Relaxed structures from a DFT study of Ge (Fd-3m) with Sn on 0.463% of the Ge sites (2.0×10²⁰ cm⁻³); periodic array of neutral dopants, at the undoped r2SCAN lattice

They can include metastable forms, forms that only their symmetry keeps from distorting, and reference structures, such as a clean host or a free molecule. Many lattices were held, and may come from another functional.

A doped cell (215 Ge and 1 Sn atoms), relaxed in r2SCAN on the undoped crystal's lattice:
216
Lattice="17.0294 0 0 0 17.0294 0 0 0 17.0294" pbc="T T T"
Ge 0.736 0.706 0.736
Ge 6.386 0.71 0.71
Ge 12.036 0.713 0.736
Ge 3.548 3.548 0.709
Ge 9.221 3.549 0.711
Ge 14.897 3.575 0.736
Ge 0.709 6.387 0.709
Ge 6.386 6.386 0.711
Ge 12.061 6.389 0.711
Ge 3.548 9.224 0.711
Ge 9.224 9.225 0.711
Ge 14.901 9.224 0.71
Ge 0.711 12.059 0.711
Ge 6.386 12.062 0.711
Ge 12.063 12.062 0.709
Ge 3.551 14.899 0.711
Ge 9.224 14.901 0.709
Ge 14.904 14.874 0.736
Ge 4.968 2.129 2.129
Ge 10.623 2.129 2.149
Ge 16.319 2.127 2.13
Ge 2.128 4.967 2.128
Ge 7.804 4.968 2.13
Ge 13.481 4.987 2.149
Ge 4.967 7.805 2.129
Ge 10.642 7.806 2.13
Ge 16.32 7.807 2.129
Ge 2.13 10.642 2.13
Ge 7.805 10.644 2.129
Ge 13.481 10.642 2.129
Ge 4.968 13.48 2.13
Ge 10.644 13.482 2.128
Ge 16.321 13.462 2.149
Ge 2.149 16.319 2.149
Ge 7.804 16.32 2.129
Ge 13.483 16.321 2.13
Ge 0.709 3.548 3.548
Ge 6.386 3.549 3.548
Ge 3.548 6.386 3.548
Ge 9.224 6.386 3.548
Ge 0.711 9.224 3.548
Ge 6.386 9.224 3.548
Ge 12.061 9.225 3.548
Ge 3.548 12.062 3.548
Ge 9.224 12.062 3.548
Ge 6.386 14.899 3.548
Ge 12.063 14.901 3.548
Ge 3.56 0.711 3.56
Ge 9.212 0.708 3.56
Ge 14.901 0.71 3.551
Ge 12.061 3.549 3.551
Ge 14.902 6.398 3.56
Ge 14.899 12.05 3.56
Ge 0.711 14.899 3.551
Ge 2.129 2.129 4.968
Ge 7.8 2.131 4.972
Ge 13.481 2.129 4.968
Ge 4.967 4.968 4.967
Ge 10.642 4.968 4.968
Ge 16.32 4.968 4.968
Ge 2.129 7.805 4.967
Ge 7.805 7.805 4.967
Ge 13.48 7.81 4.972
Ge 4.967 10.643 4.967
Ge 10.643 10.644 4.967
Ge 16.322 10.638 4.972
Ge 2.13 13.48 4.968
Ge 7.805 13.481 4.967
Ge 13.481 13.481 4.968
Ge 4.972 16.318 4.972
Ge 10.643 16.32 4.968
Ge 16.321 16.319 4.968
Ge 0.71 0.71 6.386
Ge 6.386 0.71 6.386
Ge 12.062 0.71 6.386
Ge 3.548 3.549 6.386
Ge 9.224 3.549 6.386
Ge 14.901 3.548 6.386
Ge 0.711 6.386 6.386
Ge 6.386 6.387 6.386
Ge 12.061 6.386 6.386
Ge 3.548 9.224 6.386
Ge 9.224 9.224 6.386
Ge 14.901 9.224 6.386
Ge 0.711 12.062 6.386
Ge 6.386 12.062 6.386
Ge 12.061 12.062 6.386
Ge 3.548 14.899 6.386
Ge 9.224 14.899 6.386
Ge 14.901 14.901 6.386
Ge 4.972 2.131 7.8
Ge 10.643 2.129 7.804
Ge 16.321 2.129 7.804
Ge 2.13 4.968 7.804
Ge 7.805 4.968 7.805
Ge 13.481 4.968 7.804
Ge 4.967 7.805 7.805
Ge 10.643 7.805 7.805
Ge 16.322 7.81 7.8
Ge 2.129 10.644 7.805
Ge 7.805 10.643 7.805
Ge 13.48 10.638 7.8
Ge 4.967 13.481 7.805
Ge 10.642 13.48 7.804
Ge 16.32 13.481 7.804
Ge 2.129 16.32 7.804
Ge 7.8 16.318 7.8
Ge 13.481 16.319 7.804
Ge 3.56 0.708 9.212
Ge 9.212 0.711 9.212
Ge 14.901 0.71 9.221
Ge 0.711 3.549 9.221
Ge 6.386 3.549 9.224
Ge 12.063 3.548 9.224
Ge 3.548 6.386 9.224
Ge 9.224 6.386 9.224
Ge 14.899 6.398 9.212
Ge 0.711 9.225 9.224
Ge 6.386 9.224 9.224
Ge 12.061 9.224 9.224
Ge 3.548 12.062 9.224
Ge 9.224 12.062 9.224
Ge 14.902 12.05 9.212
Ge 0.709 14.901 9.224
Ge 6.386 14.899 9.224
Ge 12.061 14.899 9.221
Ge 2.149 2.129 10.623
Ge 7.804 2.129 10.643
Ge 13.483 2.127 10.642
Ge 4.968 4.968 10.642
Ge 10.644 4.967 10.644
Ge 16.321 4.987 10.623
Ge 2.13 7.806 10.642
Ge 7.805 7.805 10.643
Ge 13.481 7.807 10.643
Ge 4.967 10.644 10.643
Ge 10.642 10.642 10.642
Ge 16.32 10.642 10.643
Ge 2.128 13.482 10.644
Ge 7.804 13.48 10.642
Ge 13.481 13.462 10.623
Ge 4.968 16.32 10.643
Ge 10.623 16.319 10.623
Ge 16.319 16.321 10.642
Ge 0.736 0.713 12.036
Ge 12.036 0.706 12.036
Ge 14.904 3.575 12.036
Ge 14.897 14.874 12.036
Ge 6.386 0.71 12.062
Ge 3.551 3.549 12.061
Ge 9.224 3.548 12.063
Ge 0.711 6.389 12.061
Ge 6.386 6.386 12.061
Ge 12.063 6.387 12.063
Ge 3.548 9.225 12.061
Ge 9.224 9.224 12.061
Ge 14.901 9.224 12.062
Ge 0.709 12.062 12.063
Ge 6.386 12.062 12.061
Ge 12.061 12.059 12.061
Ge 3.548 14.901 12.063
Ge 9.221 14.899 12.061
Ge 16.396 2.205 13.405
Ge 13.405 16.243 13.405
Ge 4.968 2.129 13.481
Ge 10.642 2.127 13.483
Ge 2.149 4.987 13.481
Ge 7.804 4.968 13.481
Ge 13.483 4.969 13.483
Ge 4.972 7.81 13.48
Ge 10.643 7.807 13.481
Ge 16.321 7.806 13.481
Ge 2.129 10.642 13.481
Ge 7.8 10.638 13.48
Ge 13.481 10.642 13.481
Ge 4.968 13.481 13.481
Ge 10.623 13.462 13.481
Ge 16.319 13.48 13.483
Ge 2.13 16.321 13.483
Ge 7.804 16.319 13.481
Ge 3.551 0.71 14.901
Ge 9.221 0.71 14.901
Sn 14.901 0.71 14.901
Ge 6.386 3.548 14.901
Ge 0.736 3.575 14.897
Ge 12.036 3.575 14.904
Ge 3.56 6.398 14.902
Ge 9.212 6.398 14.899
Ge 14.901 6.389 14.901
Ge 0.71 9.224 14.901
Ge 6.386 9.224 14.901
Ge 12.062 9.224 14.901
Ge 3.56 12.05 14.899
Ge 9.212 12.05 14.902
Ge 14.901 12.059 14.901
Ge 0.736 14.874 14.904
Ge 6.386 14.901 14.901
Ge 12.036 14.874 14.897
Ge 2.13 2.127 16.319
Ge 7.804 2.129 16.321
Ge 4.968 4.968 16.32
Ge 10.623 4.987 16.321
Ge 16.319 4.969 16.319
Ge 2.129 7.807 16.32
Ge 7.8 7.81 16.322
Ge 13.481 7.806 16.321
Ge 4.972 10.638 16.322
Ge 10.643 10.642 16.32
Ge 16.321 10.642 16.321
Ge 2.149 13.462 16.321
Ge 7.804 13.481 16.32
Ge 13.483 13.48 16.319
Ge 4.968 16.319 16.321
Ge 10.642 16.321 16.319
Ge 13.405 2.205 16.396
Ge 16.396 16.243 16.396
